Relaxed structures: InGa2Sb3As6

In InGa2Sb3As6, every In atom was replaced by B, Sc or Au. Each began in the structure of InGa2Sb3As6, and the atoms and the lattice relaxed within its symmetry.

InGa2Sb3As6 (P3m1), unstable to distortion according to a learned potential, relaxed in r2SCAN+D3(BJ) (VASP):
{"group": "P3m1", "cell": {"a": 4.006, "c": 24.735}, "sites": [["As", "1b", "1/3", "2/3", 0.1099], ["As", "1b", "1/3", "2/3", 0.4482], ["As", "1b", "1/3", "2/3", 0.8282], ["As", "1c", "2/3", "1/3", 0.2438], ["As", "1c", "2/3", "1/3", 0.6464], ["As", "1c", "2/3", "1/3", 0.9601], ["Ga", "1c", "2/3", "1/3", 0.1416], ["Ga", "1c", "2/3", "1/3", 0.8601], ["In", "1b", "1/3", "2/3", 0.0023], ["Sb", "1b", "1/3", "2/3", 0.3006], ["Sb", "1b", "1/3", "2/3", 0.7048], ["Sb", "1c", "2/3", "1/3", 0.5061]]}

InGa2Sb3As6 (P3m1), unstable to distortion according to a learned potential, relaxed in rev-vdW-DF2 (VASP):
{"group": "P3m1", "cell": {"a": 4.058, "c": 24.542}, "sites": [["As", "1b", "1/3", "2/3", 0.1122], ["As", "1b", "1/3", "2/3", 0.4478], ["As", "1b", "1/3", "2/3", 0.8239], ["As", "1c", "2/3", "1/3", 0.2493], ["As", "1c", "2/3", "1/3", 0.6405], ["As", "1c", "2/3", "1/3", 0.9592], ["Ga", "1c", "2/3", "1/3", 0.1448], ["Ga", "1c", "2/3", "1/3", 0.8571], ["In", "1b", "1/3", "2/3", 0.0026], ["Sb", "1b", "1/3", "2/3", 0.3074], ["Sb", "1b", "1/3", "2/3", 0.7003], ["Sb", "1c", "2/3", "1/3", 0.5068]]}

BGa2Sb3As6 (P3m1), unstable to distortion according to a learned potential, relaxed in rev-vdW-DF2 (VASP):
{"group": "P3m1", "cell": {"a": 3.826, "c": 24.772}, "sites": [["As", "1b", "1/3", "2/3", 0.0923], ["As", "1b", "1/3", "2/3", 0.4391], ["As", "1b", "1/3", "2/3", 0.8388], ["As", "1c", "2/3", "1/3", 0.2325], ["As", "1c", "2/3", "1/3", 0.6458], ["As", "1c", "2/3", "1/3", 0.981], ["B", "1b", "1/3", "2/3", 0.007], ["Ga", "1c", "2/3", "1/3", 0.1304], ["Ga", "1c", "2/3", "1/3", 0.8797], ["Sb", "1b", "1/3", "2/3", 0.2958], ["Sb", "1b", "1/3", "2/3", 0.7083], ["Sb", "1c", "2/3", "1/3", 0.5013]]}

ScGa2Sb3As6 (P3m1), unstable to distortion according to a learned potential, relaxed in rev-vdW-DF2 (VASP):
{"group": "P3m1", "cell": {"a": 4.033, "c": 24.67}, "sites": [["As", "1b", "1/3", "2/3", 0.1117], ["As", "1b", "1/3", "2/3", 0.4497], ["As", "1b", "1/3", "2/3", 0.8225], ["As", "1c", "2/3", "1/3", 0.2499], ["As", "1c", "2/3", "1/3", 0.6409], ["As", "1c", "2/3", "1/3", 0.9576], ["Ga", "1c", "2/3", "1/3", 0.1449], ["Ga", "1c", "2/3", "1/3", 0.8562], ["Sb", "1b", "1/3", "2/3", 0.3082], ["Sb", "1b", "1/3", "2/3", 0.7008], ["Sb", "1c", "2/3", "1/3", 0.5088], ["Sc", "1b", "1/3", "2/3", 0.0009]]}

AuGa2Sb3As6 (P3m1), unstable to distortion according to a learned potential, relaxed in rev-vdW-DF2 (VASP):
{"group": "P3m1", "cell": {"a": 3.962, "c": 25.038}, "sites": [["As", "1b", "1/3", "2/3", 0.1069], ["As", "1b", "1/3", "2/3", 0.447], ["As", "1b", "1/3", "2/3", 0.8266], ["As", "1c", "2/3", "1/3", 0.2432], ["As", "1c", "2/3", "1/3", 0.6466], ["As", "1c", "2/3", "1/3", 0.961], ["Au", "1b", "1/3", "2/3", 0.005], ["Ga", "1c", "2/3", "1/3", 0.1393], ["Ga", "1c", "2/3", "1/3", 0.8614], ["Sb", "1b", "1/3", "2/3", 0.3019], ["Sb", "1b", "1/3", "2/3", 0.7067], ["Sb", "1c", "2/3", "1/3", 0.5065]]}
